Relaxed structures from a DFT study of As on Si's site in SiO2 (P3221)

They can include metastable forms and reference structures, such as a clean host or a free molecule. Learned potentials proposed many of the starting structures, and made any amorphous part.

A periodic cell (AsO48Si23, net moment 1 μB), relaxed in HSE06:
72
Lattice="-4.9196 -8.521 0 -9.8392 0 0 0 0 -10.8317" pbc="T T T"
Si -3.651 -6.295 -10.797
Si -6.074 -2.012 -10.819
O -9.54 -2.027 -10.475
O -7.172 -5.94 -10.164
O -4.628 -1.76 -10.161
O -12.065 -6.095 -10.09
O -9.584 -6.787 -9.689
O -4.725 -6.734 -9.692
O -7.095 -2.486 -9.657
O -2.167 -2.533 -9.709
Si -8.618 -2.248 -9.184
Si -11.004 -6.553 -8.974
Si -6.153 -6.454 -9.021
Si -3.603 -2.268 -9.024
O -6.639 -7.837 -8.367
O -4.129 -3.637 -8.364
O -8.804 -0.848 -8.375
O -11.406 -7.96 -8.287
O -9.065 -3.529 -8.32
O -10.892 -5.389 -7.868
O -6.068 -5.318 -7.875
O -3.495 -1.158 -7.864
Si -9.977 -4.249 -7.202
Si -5.088 -4.227 -7.21
As -7.568 -0.231 -7.186
Si -2.59 -0.006 -7.206
O -13.443 -7.427 -6.618
O -8.456 -7.418 -6.535
O -10.945 -3.165 -6.509
O -5.963 -3.039 -6.548
O -9.018 -4.895 -6.079
O -4.169 -4.928 -6.081
O -1.631 -0.637 -6.067
O -6.375 -0.473 -5.786
Si -13.471 -6.304 -5.444
Si -8.526 -6.274 -5.408
Si -10.944 -2.001 -5.395
Si -5.976 -1.981 -5.319
O -12.005 -6.082 -4.832
O -7.078 -6.021 -4.752
O -9.443 -1.779 -4.837
O -4.492 -1.858 -4.737
O -9.537 -6.763 -4.255
O -4.62 -6.797 -4.272
O -7.015 -2.523 -4.202
O -2.037 -2.451 -4.159
Si -11.01 -6.551 -3.652
Si -6.058 -6.513 -3.607
Si -8.496 -2.269 -3.615
Si -3.511 -2.272 -3.539
O -9.068 -3.626 -2.963
O -11.518 -7.901 -2.948
O -6.575 -7.877 -2.933
O -4.026 -3.642 -2.886
O -10.969 -5.399 -2.532
O -5.946 -5.376 -2.472
O -8.469 -1.131 -2.475
O -3.539 -1.108 -2.428
Si -10.07 -4.255 -1.862
Si -7.528 -8.487 -1.787
Si -5.016 -4.263 -1.779
Si -7.535 -0.008 -1.799
O -11.11 -3.152 -1.305
O -8.463 -7.339 -1.167
O -13.393 -7.409 -1.128
O -5.976 -3.142 -1.134
O -9.194 -4.877 -0.652
O -6.596 -0.646 -0.654
O -4.106 -4.899 -0.617
O -1.697 -0.624 -0.629
Si -1.232 -2.073 -0.108
Si -8.604 -6.23 -0.006

A periodic cell (AsO48Si23, net moment 1 μB), relaxed in HSE06:
72
Lattice="-4.9196 -8.521 0 -9.8392 0 0 0 0 -10.8317" pbc="T T T"
Si -13.408 -6.266 -10.821
Si -10.974 -2.02 -10.826
Si -6.077 -1.98 -10.802
O -6.949 -6.041 -10.266
O -11.918 -6.028 -10.248
O -4.605 -1.764 -10.196
O -9.534 -1.732 -10.162
O -9.394 -6.66 -9.693
O -2.149 -2.514 -9.674
O -4.517 -6.72 -9.588
O -7.076 -2.452 -9.625
Si -10.883 -6.555 -9.118
Si -6.018 -6.501 -9.028
Si -8.534 -2.225 -8.997
Si -3.602 -2.248 -9.033
O -11.257 -8.072 -8.653
O -6.55 -7.872 -8.375
O -9.083 -3.6 -8.363
O -4.111 -3.618 -8.356
O -10.886 -5.485 -7.896
O -6.019 -5.353 -7.894
O -3.531 -1.097 -7.912
O -8.482 -1.106 -7.814
As -12.474 -8.27 -7.262
Si -7.504 -8.511 -7.238
Si -10.006 -4.299 -7.234
Si -5.08 -4.231 -7.223
O -8.421 -7.371 -6.573
O -10.979 -3.199 -6.572
O -6.017 -3.068 -6.615
O -13.797 -7.544 -6.225
O -9.052 -4.89 -6.077
O -1.707 -0.681 -6.082
O -6.57 -0.532 -6.054
O -4.186 -4.88 -6.045
Si -8.538 -6.262 -5.413
Si -1.21 -2.059 -5.428
Si -6.097 -1.961 -5.446
Si -3.729 -6.232 -5.29
O -12.036 -6.052 -4.812
O -9.602 -1.79 -4.785
O -4.652 -1.757 -4.771
O -7.105 -6.003 -4.721
O -9.574 -6.772 -4.288
O -2.219 -2.554 -4.267
O -7.12 -2.462 -4.309
O -4.627 -6.538 -3.997
Si -11.023 -6.518 -3.637
Si -3.666 -2.291 -3.611
Si -8.567 -2.246 -3.643
Si -6.15 -6.465 -3.507
O -11.551 -7.88 -2.967
O -6.607 -7.91 -2.968
O -4.235 -3.651 -2.96
O -9.058 -3.637 -3.009
O -10.919 -5.391 -2.485
O -3.549 -1.175 -2.451
O -8.487 -1.133 -2.477
O -6.163 -5.374 -2.321
Si -9.956 -4.273 -1.836
Si -5.122 -4.274 -1.758
Si -7.548 -0.007 -1.811
Si -2.607 -0.04 -1.814
O -8.442 -7.408 -1.172
O -13.404 -7.419 -1.114
O -10.874 -3.153 -1.134
O -6.024 -3.131 -1.09
O -8.957 -4.883 -0.73
O -4.127 -4.911 -0.656
O -1.664 -0.658 -0.664
O -6.59 -0.633 -0.679
Si -8.419 -6.241 -0.063

A periodic cell (AsO48Si23, net moment 1 μB), relaxed in DD-RSH-CAM:
72
Lattice="-4.9196 -8.521 0 -9.8392 0 0 0 0 -10.8317" pbc="T T T"
Si -3.668 -6.325 -10.792
Si -6.093 -2.042 -10.816
O -9.602 -2.024 -10.406
O -7.24 -5.961 -10.105
O -4.694 -1.772 -10.11
O -12.133 -6.108 -10.027
O -2.237 -2.518 -9.771
O -9.655 -6.768 -9.733
O -4.79 -6.722 -9.746
O -7.152 -2.473 -9.7
Si -8.634 -2.215 -9.171
Si -11.027 -6.529 -8.97
Si -6.167 -6.43 -9.02
Si -3.622 -2.24 -9.03
O -8.739 -0.806 -8.395
O -6.611 -7.777 -8.305
O -4.103 -3.576 -8.316
O -9.066 -3.46 -8.276
O -11.41 -7.903 -8.24
O -10.854 -5.353 -7.91
O -6.021 -5.27 -7.934
O -3.451 -1.107 -7.927
Si -9.949 -4.25 -7.206
Si -5.05 -4.232 -7.216
As -7.528 -0.249 -7.202
Si -2.557 -0.009 -7.207
O -13.395 -7.515 -6.556
O -8.404 -7.465 -6.484
O -10.898 -3.216 -6.458
O -5.907 -3.089 -6.498
O -4.147 -5.011 -6.154
O -8.995 -4.956 -6.143
O -1.623 -0.71 -6.117
O -6.356 -0.519 -5.841
Si -13.49 -6.352 -5.456
Si -8.541 -6.299 -5.415
Si -10.962 -2.035 -5.393
Si -5.991 -2.002 -5.324
O -12.073 -6.11 -4.785
O -9.508 -1.791 -4.781
O -7.144 -6.023 -4.702
O -4.557 -1.869 -4.676
O -9.602 -6.754 -4.323
O -4.693 -6.789 -4.337
O -7.075 -2.493 -4.257
O -2.099 -2.45 -4.207
Si -11.026 -6.526 -3.659
Si -6.075 -6.476 -3.613
Si -8.511 -2.236 -3.613
Si -3.526 -2.24 -3.535
O -11.501 -7.836 -2.896
O -6.563 -7.794 -2.875
O -9.039 -3.562 -2.907
O -4.003 -3.566 -2.812
O -10.91 -5.349 -2.6
O -5.889 -5.317 -2.539
O -8.427 -1.081 -2.522
O -3.488 -1.05 -2.483
Si -10.033 -4.255 -1.866
Si -7.497 -8.476 -1.784
Si -4.983 -4.261 -1.773
Si -7.502 -0.008 -1.797
O -11.062 -3.191 -1.267
O -13.344 -7.456 -1.07
O -8.425 -7.383 -1.103
O -5.937 -3.197 -1.071
O -4.089 -4.967 -0.667
O -9.176 -4.933 -0.698
O -6.578 -0.714 -0.71
O -1.677 -0.676 -0.686
Si -1.248 -2.095 -0.113
Si -8.624 -6.255 0.001

A periodic cell (AsO48Si23, net moment 1 μB), relaxed in DD-RSH-CAM:
72
Lattice="-4.9196 -8.521 0 -9.8392 0 0 0 0 -10.8317" pbc="T T T"
Si -13.43 -6.281 -10.83
Si -6.108 -1.994 -10.782
O -7.021 -6.078 -10.239
O -11.996 -6.02 -10.184
O -4.685 -1.767 -10.117
O -9.613 -1.733 -10.105
O -9.482 -6.65 -9.77
O -4.589 -6.732 -9.663
O -2.226 -2.492 -9.743
O -7.155 -2.408 -9.653
Si -10.914 -6.515 -9.116
Si -6.043 -6.488 -9.053
Si -8.572 -2.169 -8.984
Si -3.622 -2.223 -9.027
O -11.279 -7.997 -8.601
O -6.541 -7.812 -8.325
O -4.074 -3.566 -8.3
O -9.067 -3.509 -8.285
O -5.982 -5.303 -7.992
O -3.485 -1.056 -7.957
O -10.827 -5.428 -7.944
O -8.477 -1.006 -7.882
Si -7.477 -8.512 -7.234
As -12.447 -8.276 -7.243
Si -9.97 -4.288 -7.225
Si -5.025 -4.279 -7.239
O -8.369 -7.412 -6.515
O -10.941 -3.251 -6.506
O -5.927 -3.181 -6.524
O -4.138 -5.082 -6.182
O -6.484 -0.628 -6.225
O -9.021 -4.944 -6.126
O -1.692 -0.744 -6.136
O -13.642 -7.738 -6.026
Si -6.105 -1.994 -5.477
Si -8.538 -6.279 -5.413
Si -1.251 -2.091 -5.421
Si -3.708 -6.315 -5.27
O -12.068 -6.046 -4.738
O -7.153 -6 -4.675
O -9.716 -1.797 -4.69
O -4.739 -1.749 -4.706
O -7.222 -2.405 -4.426
O -9.612 -6.747 -4.333
O -2.325 -2.563 -4.339
O -4.681 -6.488 -4.034
Si -11.008 -6.477 -3.624
Si -3.708 -2.267 -3.612
Si -8.59 -2.193 -3.649
Si -6.167 -6.424 -3.498
O -11.493 -7.806 -2.9
O -6.601 -7.844 -2.929
O -9.005 -3.551 -2.94
O -4.263 -3.587 -2.911
O -10.855 -5.322 -2.538
O -8.421 -1.059 -2.543
O -3.504 -1.14 -2.508
O -6.147 -5.332 -2.339
Si -12.419 -8.51 -1.812
Si -9.901 -4.259 -1.836
Si -2.577 -0.045 -1.828
Si -5.119 -4.266 -1.743
O -8.411 -7.474 -1.129
O -13.343 -7.435 -1.091
O -10.807 -3.202 -1.071
O -5.997 -3.171 -1.01
O -8.922 -4.955 -0.798
O -4.125 -4.956 -0.701
O -6.582 -0.684 -0.712
O -1.64 -0.725 -0.739
Si -8.448 -6.283 -0.078
Si -10.994 -2.043 0.001

A periodic cell (AsO48Si23, atomic moments summing to 0.8 μB), relaxed in r2SCAN:
72
Lattice="-4.9196 -8.521 0 -9.8392 0 0 0 0 -10.8317" pbc="T T T"
Si -13.403 -6.258 -10.819
Si -10.971 -2.012 -10.827
Si -6.071 -1.976 -10.806
O -11.903 -6.028 -10.254
O -6.932 -6.041 -10.276
O -4.59 -1.761 -10.21
O -9.518 -1.733 -10.181
O -9.375 -6.661 -9.679
O -2.134 -2.513 -9.662
O -4.5 -6.72 -9.572
O -7.062 -2.455 -9.619
Si -10.873 -6.561 -9.117
Si -6.011 -6.508 -9.025
Si -3.598 -2.253 -9.034
Si -8.531 -2.237 -9.002
O -11.26 -8.086 -8.662
O -6.555 -7.887 -8.388
O -9.091 -3.617 -8.38
O -4.122 -3.628 -8.37
O -10.894 -5.499 -7.884
O -6.025 -5.364 -7.881
O -3.54 -1.109 -7.899
O -8.495 -1.129 -7.802
As -12.487 -8.278 -7.259
Si -7.51 -8.511 -7.238
Si -10.015 -4.298 -7.236
Si -5.091 -4.224 -7.222
O -8.429 -7.36 -6.588
O -10.988 -3.188 -6.583
O -6.029 -3.05 -6.627
O -13.818 -7.512 -6.253
O -9.06 -4.88 -6.068
O -1.712 -0.668 -6.069
O -4.193 -4.852 -6.028
O -6.577 -0.513 -6.025
Si -8.535 -6.257 -5.416
Si -1.201 -2.052 -5.427
Si -6.095 -1.952 -5.442
Si -3.724 -6.214 -5.293
O -12.026 -6.049 -4.818
O -9.582 -1.792 -4.797
O -4.635 -1.759 -4.783
O -7.09 -6.006 -4.737
O -9.562 -6.771 -4.277
O -2.2 -2.554 -4.253
O -7.1 -2.467 -4.288
O -4.612 -6.543 -3.993
Si -11.02 -6.526 -3.634
Si -8.56 -2.256 -3.64
Si -3.659 -2.299 -3.612
Si -6.144 -6.476 -3.512
O -11.562 -7.892 -2.976
O -6.614 -7.923 -2.982
O -9.067 -3.652 -3.019
O -4.238 -3.667 -2.975
O -10.929 -5.405 -2.468
O -8.497 -1.148 -2.461
O -3.557 -1.188 -2.439
O -6.169 -5.386 -2.317
Si -9.967 -4.273 -1.834
Si -5.13 -4.275 -1.763
Si -7.558 -0.009 -1.808
Si -2.615 -0.041 -1.815
O -8.447 -7.392 -1.184
O -13.413 -7.409 -1.12
O -10.885 -3.141 -1.147
O -6.032 -3.119 -1.109
O -8.965 -4.871 -0.716
O -6.595 -0.621 -0.665
O -1.673 -0.643 -0.652
O -4.135 -4.899 -0.646
Si -8.411 -6.232 -0.062
